Relaxed structures: SnF3

In SnF3, one Sn atom in 8 (site 2 of 2) was replaced by Al, Si or Pb. All runs used one cell of 32 atoms, in which the atoms and the lattice relaxed.

SnF3 (Fm-3m), relaxed in PBEsol (our DFT code):
{"group": "Fm-3m", "cell": {"a": 8.692}, "sites": [["F", "24e", 0, 0, 0.2289], ["Sn", "4a", 0, 0, 0], ["Sn", "4b", 0, 0, 0.5]]}

SnF3 (Fm-3m), relaxed in HISS (our DFT code):
{"group": "Fm-3m", "cell": {"a": 8.716}, "sites": [["F", "24e", 0, 0, 0.2253], ["Sn", "4a", 0, 0, 0], ["Sn", "4b", 0, 0, 0.5]]}

SnF3 (Fm-3m), relaxed in optB88-vdW (SIESTA):
{"group": "Fm-3m", "cell": {"a": 8.809}, "sites": [["F", "24e", 0, 0, 0.23], ["Sn", "4a", 0, 0, 0], ["Sn", "4b", 0, 0, 0.5]]}

Al substituting for Sn (site 2 of 2) in SnF3 (Fm-3m), 1 in 8, spin-polarized, relaxed in PBEsol (our DFT code):
32
Lattice="-0.1371 -0.2237 -7.8577 0.5887 -7.864 -0.2237 -8.4281 0.5887 -0.1371" pbc="T T T"
F -3.802 -1.89 -7.968
Sn -8.137 0.249 -7.842
Sn 0.02 -4.375 -7.686
F -6.221 -0.253 -7.539
F -7.249 -5.788 -7.369
F -3.383 -7.34 -6.178
F -4.497 -3.88 -6.122
F -7.386 -2.913 -6.009
F -0.256 -0.927 -5.887
F -5.884 -7.343 -4.841
F 0.341 -6.14 -4.486
F -2.471 -3.45 -4.472
F -4.52 -1.782 -4.446
Sn -4.004 -7.61 -4.329
Al -4.156 -3.656 -4.245
F -3.964 -5.548 -4.054
Sn -7.975 -3.513 -4.108
F -5.904 -3.933 -3.934
F -2.186 -7.626 -3.63
Sn -0.199 -0.375 -3.643
F -7.394 -1.672 -3.387
F -3.988 -3.385 -2.368
F -5.162 -0.125 -2.261
F -7.004 -6.844 -2.08
F 0.18 -4.646 -1.968
Sn -3.373 -7.295 -0.61
F -4.757 -5.405 -0.611
F -6.108 -3.02 -0.546
F 0.016 -1.959 -0.501
F -0.856 -7.457 -0.436
Sn -4.227 -3.54 -0.322
F -2.396 -4.196 -0.206

Si substituting for Sn (site 2 of 2) in SnF3 (Fm-3m), 1 in 8, relaxed in PBEsol (our DFT code) (doubtful: the cell's symmetry or starting geometry may have kept it from a lower structure):
32
Lattice="-0.0989 -0.0926 -8.4535 0.091 -8.4416 -0.0926 -8.45 0.091 -0.0989" pbc="T T T"
Sn -4.41 -0.123 -8.457
Sn -0.115 -4.387 -8.408
Sn -0.116 -0.104 -8.436
F -6.546 -8.052 -8.308
F -8.213 -1.931 -8.188
F -4.596 -4.21 -6.84
F -0.367 -8.2 -6.609
F -3.958 -8.149 -6.16
F -7.914 -4.714 -6.15
F -6.255 -8.327 -4.631
F -8.221 -2.372 -4.601
F -4.562 -6.116 -4.343
F -1.713 -4.617 -4.264
Sn -4.298 -8.216 -4.218
Sn -8.247 -4.314 -4.249
Si -4.358 -4.331 -4.199
F -6.141 -4.152 -4.052
Sn -0.139 -0.074 -4.139
F -4.214 -1.69 -3.946
F -2.406 -7.839 -3.817
F -7.976 -6.246 -3.817
F -4.242 -4.506 -2.411
F -4.733 -7.99 -2.28
F -8.299 -3.894 -2.292
F -8.071 -0.243 -2.011
F -4.761 -2.377 -0.659
F -0.253 -6.526 -0.476
F -6.281 -4.713 -0.511
F -2.405 -3.915 -0.391
Sn -4.343 -4.271 -0.306
F -1.934 -0.365 -0.326
F -3.921 -6.226 -0.23

Pb substituting for Sn (site 2 of 2) in SnF3 (Fm-3m), 1 in 8, relaxed in PBEsol (our DFT code):
{"group": "Pm-3m", "cell": {"a": 8.726}, "sites": [["F", "6e", 0, 0, 0.2283], ["F", "6f", 0.2259, 0.5, 0.5], ["F", "12h", 0, 0.2716, 0.5], ["Pb", "1b", 0.5, 0.5, 0.5], ["Sn", "1a", 0, 0, 0], ["Sn", "3c", 0, 0.5, 0.5], ["Sn", "3d", 0, 0, 0.5]]}

Pb substituting for Sn (site 2 of 2) in SnF3 (Fm-3m), 1 in 8, relaxed in HISS (our DFT code):
{"group": "Pm-3m", "cell": {"a": 8.746}, "sites": [["F", "6e", 0, 0, 0.2248], ["F", "6f", 0.223, 0.5, 0.5], ["F", "12h", 0, 0.275, 0.5], ["Pb", "1b", 0.5, 0.5, 0.5], ["Sn", "1a", 0, 0, 0], ["Sn", "3c", 0, 0.5, 0.5], ["Sn", "3d", 0, 0, 0.5]]}

Pb substituting for Sn (site 2 of 2) in SnF3 (Fm-3m), 1 in 8, relaxed in optB88-vdW (SIESTA):
{"group": "Pm-3m", "cell": {"a": 8.843}, "sites": [["F", "6e", 0, 0, 0.2296], ["F", "6f", 0.227, 0.5, 0.5], ["F", "12h", 0, 0.2703, 0.5], ["Pb", "1b", 0.5, 0.5, 0.5], ["Sn", "1a", 0, 0, 0], ["Sn", "3c", 0, 0.5, 0.5], ["Sn", "3d", 0, 0, 0.5]]}
